Relaxed structures: TiPdNiGa

In TiPdNiGa, every Ni atom was replaced by Co, Cu or Pt. Each began in the structure of TiPdNiGa, and the atoms and the lattice relaxed within its symmetry.

TiPdNiGa (F-43m), relaxed in HSE12s (our DFT code):
{"group": "F-43m", "cell": {"a": 6.028}, "sites": [["Ga", "4b", 0, 0, 0.5], ["Ni", "4c", 0.25, 0.25, 0.25], ["Pd", "4d", 0.25, 0.25, 0.75], ["Ti", "4a", 0, 0, 0]]}

TiPdCoGa (F-43m), spin-polarized, relaxed in HSE06 (our DFT code):
{"group": "F-43m", "cell": {"a": 6.076}, "sites": [["Co", "4c", 0.25, 0.25, 0.25], ["Ga", "4b", 0, 0, 0.5], ["Pd", "4d", 0.25, 0.25, 0.75], ["Ti", "4a", 0, 0, 0]]}

TiPdCoGa (F-43m), spin-polarized, relaxed in HSE12s (our DFT code):
{"group": "F-43m", "cell": {"a": 6.089}, "sites": [["Co", "4c", 0.25, 0.25, 0.25], ["Ga", "4b", 0, 0, 0.5], ["Pd", "4d", 0.25, 0.25, 0.75], ["Ti", "4a", 0, 0, 0]]}

TiPdCuGa (F-43m), relaxed in PBEsol (our DFT code):
{"group": "F-43m", "cell": {"a": 6.065}, "sites": [["Cu", "4c", 0.25, 0.25, 0.25], ["Ga", "4b", 0, 0, 0.5], ["Pd", "4d", 0.25, 0.25, 0.75], ["Ti", "4a", 0, 0, 0]]}

TiPdCuGa (F-43m), relaxed in HSE06 (our DFT code):
{"group": "F-43m", "cell": {"a": 6.107}, "sites": [["Cu", "4c", 0.25, 0.25, 0.25], ["Ga", "4b", 0, 0, 0.5], ["Pd", "4d", 0.25, 0.25, 0.75], ["Ti", "4a", 0, 0, 0]]}

TiPdCuGa (F-43m), relaxed in HSE12s (our DFT code):
{"group": "F-43m", "cell": {"a": 6.104}, "sites": [["Cu", "4c", 0.25, 0.25, 0.25], ["Ga", "4b", 0, 0, 0.5], ["Pd", "4d", 0.25, 0.25, 0.75], ["Ti", "4a", 0, 0, 0]]}

TiPdPtGa (F-43m), unstable to distortion according to a learned potential, relaxed in PBEsol (our DFT code):
{"group": "F-43m", "cell": {"a": 6.191}, "sites": [["Ga", "4b", 0, 0, 0.5], ["Pd", "4d", 0.25, 0.25, 0.75], ["Pt", "4c", 0.25, 0.25, 0.25], ["Ti", "4a", 0, 0, 0]]}

TiPdPtGa (F-43m), unstable to distortion according to a learned potential, relaxed in LDA (VASP):
{"group": "F-43m", "cell": {"a": 6.146}, "sites": [["Ga", "4b", 0, 0, 0.5], ["Pd", "4d", 0.25, 0.25, 0.75], ["Pt", "4c", 0.25, 0.25, 0.25], ["Ti", "4a", 0, 0, 0]]}

TiPdPtGa (F-43m), unstable to distortion according to a learned potential, relaxed in HSE06 (our DFT code):
{"group": "F-43m", "cell": {"a": 6.218}, "sites": [["Ga", "4b", 0, 0, 0.5], ["Pd", "4d", 0.25, 0.25, 0.75], ["Pt", "4c", 0.25, 0.25, 0.25], ["Ti", "4a", 0, 0, 0]]}

TiPdPtGa (F-43m), unstable to distortion according to a learned potential, relaxed in HSE12s (our DFT code):
{"group": "F-43m", "cell": {"a": 6.209}, "sites": [["Ga", "4b", 0, 0, 0.5], ["Pd", "4d", 0.25, 0.25, 0.75], ["Pt", "4c", 0.25, 0.25, 0.25], ["Ti", "4a", 0, 0, 0]]}

TiPdPtGa (F-43m), held on the lattice of TiPdNiGa, relaxed in r2SCAN (our DFT code):
{"group": "F-43m", "cell": {"a": 6.038}, "sites": [["Ga", "4b", 0, 0, 0.5], ["Pd", "4d", 0.25, 0.25, 0.75], ["Pt", "4c", 0.25, 0.25, 0.25], ["Ti", "4a", 0, 0, 0]]}

TiPdPtGa (F-43m), held on the lattice of TiPdNiGa, relaxed in PBEsol (our DFT code):
{"group": "F-43m", "cell": {"a": 6.009}, "sites": [["Ga", "4b", 0, 0, 0.5], ["Pd", "4d", 0.25, 0.25, 0.75], ["Pt", "4c", 0.25, 0.25, 0.25], ["Ti", "4a", 0, 0, 0]]}

TiPdPtGa (F-43m), held on the lattice of TiPdNiGa, relaxed in HSE06 (our DFT code):
{"group": "F-43m", "cell": {"a": 6.038}, "sites": [["Ga", "4b", 0, 0, 0.5], ["Pd", "4d", 0.25, 0.25, 0.75], ["Pt", "4c", 0.25, 0.25, 0.25], ["Ti", "4a", 0, 0, 0]]}

TiPdPtGa (F-43m), held on the lattice of TiPdNiGa, relaxed in HSE12s (our DFT code):
{"group": "F-43m", "cell": {"a": 6.028}, "sites": [["Ga", "4b", 0, 0, 0.5], ["Pd", "4d", 0.25, 0.25, 0.75], ["Pt", "4c", 0.25, 0.25, 0.25], ["Ti", "4a", 0, 0, 0]]}
